Y4Pd3PtBi4 (P-43m)

Y4Pd3PtBi4 was modelled from GdPdBi (F-43m) by replacing 25% of the Pd by Pt in an ordered pattern, then replacing Gd by Y.

We optimised the atoms and lattice with plane-wave PBEsol in our DFT code, keeping the symmetry. For comparison we relaxed it with the hybrid HSE06 (our DFT code), the machine-learned potential PET-OMat-S and r2SCAN (our DFT code).

Computing times, on virtual CPUs of a shared Intel Xeon server
Method | k-points | One run
PBEsol (our DFT code) | 5×5×5 | 60 s on 1 CPU
r2SCAN (our DFT code) | 5×5×5 | 45 s on 1 CPU
TASK (VASP) | 5×5×5 | not given
HSE06 (our DFT code) | 5×5×5 | 93 s on 8 CPUs
PET-OMat-S | n/a | under 1 s on 1 CPU
One run is the wall time to compute the 12-atom cell from scratch, at fixed geometry with those k-points, plus any analysis of its bands, orbitals and charges, which differs between methods.

The crystal is cubic (P-43m). Its primitive cell in POSCAR format:
Y4Pd3PtBi4
1.0
-6.6334 0 0
0 0 6.6334
0 6.6334 0
Pt Pd Y Bi
1 3 4 4
Direct
0.25 0.75 0.75
0.25 0.25 0.25
0.75 0.75 0.25
0.75 0.25 0.75
0.0015 0.9985 0.9985
0.0015 0.5015 0.5015
0.4985 0.9985 0.5015
0.4985 0.5015 0.9985
0.5017 0.4983 0.4983
0.5017 0.0017 0.0017
0.9983 0.4983 0.0017
0.9983 0.0017 0.4983

Property | PBEsol | HSE06 | PET-OMat-S | r2SCAN
Formation energy (eV/atom) | −1.000 | −1.216 | −0.947 | −1.093
Volume per atom (Å³) | 24.32 | 24.80 | 25.52 | 24.99
Bulk modulus (GPa) | 91 | 88 | 76 | 88
Shear modulus (GPa) | 43 | 44 | 40 | 42
Debye temperature from elasticity (K) | 241 | 245 | 233 | 241
Highest TO phonon at Γ (cm⁻¹) | 176 | 174 | 167 | 174

It has no band gap in PBEsol. It has none in HSE06 either.

At 0 K, PBEsol finds no imaginary vibration at the zone centre.